Monoclinic SnHf2SiO8 from first principles

SnHf2SiO8 was built from SnGe2SiO8 (C2/m; itself made from GeO2 by substitution) by replacing Ge by Hf.

How was it computed?
Structure relaxed by r2SCAN in our DFT code. Relaxed separately: the hybrid HSE06 (our DFT code).

Computing times, on virtual CPUs of a shared AMD EPYC server
Method | k-points | One run
r2SCAN (our DFT code) | 6×6×6 | 86 s on 1 CPU
mBJ (VASP) | 6×6×6 | not given
MS-PBEl (VASP) | 6×6×6 | not given
B3LYP (our DFT code) | 4×4×4 | 56 s on 2 CPUs
HSE06 (our DFT code) | 4×4×4 | 51 s on 2 CPUs
One run is the wall time to compute the 12-atom cell from scratch, at fixed geometry with those k-points, plus any analysis of its bands, orbitals and charges, which differs between methods. Semilocal runs correct the energies, forces and stresses of B3LYP (our DFT code) and HSE06 (our DFT code) for a coarse k-mesh, and a single run's time leaves them out.

For the thermal conductivity, force constants were fitted to randomly displaced supercells, with k-meshes of their own, for the phonons' Boltzmann equation with three-phonon, four-phonon and isotope scattering. The crystal is perfect, ordered and at its 0 K volume, and conduction and scattering by electrons are left out. With r2SCAN or PBEsol, half of about 90 measured crystals came within a fifth and nine in ten within a factor of 2, not counting the softest and most anharmonic, for which no value is given. Heat that tunnels between modes is added, by Wigner's formula. A random alloy can conduct several times less than an ordered one, and tens of times less if its masses differ widely. A learned potential lacks long-range dipole forces, and is typically 10 to 25% from DFT. The HSE06 k-mesh is coarse, which can put its gap about 0.05 eV off.

Where are the atoms?
{"space_group": "C2/m (No. 12)", "abc_angstrom": [9.224, 6.165, 4.713], "angles": [90, 90.26, 90], "sites": [["O", "8j", 0.094, 0.2191, 0.3203], ["O", "4i", 0.1464, 0, 0.777], ["O", "4i", 0.3612, 0, 0.1745], ["Si", "2c", 0, 0, 0.5], ["Hf", "4e", 0.25, 0.25, 0], ["Sn", "2d", 0, 0.5, 0.5]]}

What is known of its stability?
At 0 K, r2SCAN finds no imaginary vibration at the zone centre.

What does the calculation predict?
Property | r2SCAN | HSE06
Band gap (eV) | 2.65 | 3.75
Formation energy (eV/atom) | −2.966 | −2.805
Volume per atom (Å³) | 11.17 | 11.15
Mean lattice thermal conductivity at 300 K (W/(m K)) | 12.2 | n/a

In r2SCAN the gap is direct; the valence edge is mainly O p; the conduction edge is mainly Hf d and Sn s. In VASP, PBEsol gives a mean lattice thermal conductivity at 300 K of 11.7 W/(m K) (while in our DFT code it gives 10.7 W/(m K)). The machine-learned potential PET-OMat-S disagrees on the mean lattice thermal conductivity at 300 K, giving 8.1 W/(m K).